Relaxed structures: Pd2GeSi

A uniaxial stress strained Pd2GeSi along [010]. Positive strain is tensile. Indices refer to the conventional cell of the ordered crystal (Pmn21). The atoms and the rest of the lattice relaxed, so that the only stress is the imposed one.

Pd2GeSi (Pmn21), +1% uniaxial strain along [010], relaxed in PBE (GPAW):
{"group": "Pmn2_1", "cell": {"a": 3.447, "b": 5.875, "c": 6.265}, "sites": [["Ge", "2a", 0, 0.4351, 0.0717], ["Pd", "2a", 0, 0.2408, 0.6923], ["Pd", "2a", 0, 0.7662, 0.8095], ["Si", "2a", 0, 0.9333, 0.4265]]}

Pd2GeSi (Pmn21), +2% uniaxial strain along [010], relaxed in PBE (GPAW):
{"group": "Pmn2_1", "cell": {"a": 3.426, "b": 5.933, "c": 6.255}, "sites": [["Ge", "2a", 0, 0.4368, 0.071], ["Pd", "2a", 0, 0.2397, 0.6926], ["Pd", "2a", 0, 0.7674, 0.8089], ["Si", "2a", 0, 0.9333, 0.4274]]}

Pd2GeSi (Pmn21), +3% uniaxial strain along [010], relaxed in PBE (GPAW):
{"group": "Pmn2_1", "cell": {"a": 3.404, "b": 5.992, "c": 6.248}, "sites": [["Ge", "2a", 0, 0.4386, 0.0703], ["Pd", "2a", 0, 0.2386, 0.693], ["Pd", "2a", 0, 0.7687, 0.8083], ["Si", "2a", 0, 0.9333, 0.4284]]}

Pd2GeSi (Pmn21), +3% uniaxial strain along [010], other dimensions held, relaxed in PBE (GPAW):
{"group": "Pmn2_1", "cell": {"a": 3.468, "b": 5.992, "c": 6.272}, "sites": [["Ge", "2a", 0, 0.4386, 0.0722], ["Pd", "2a", 0, 0.2373, 0.6936], ["Pd", "2a", 0, 0.7667, 0.808], ["Si", "2a", 0, 0.9348, 0.4262]]}
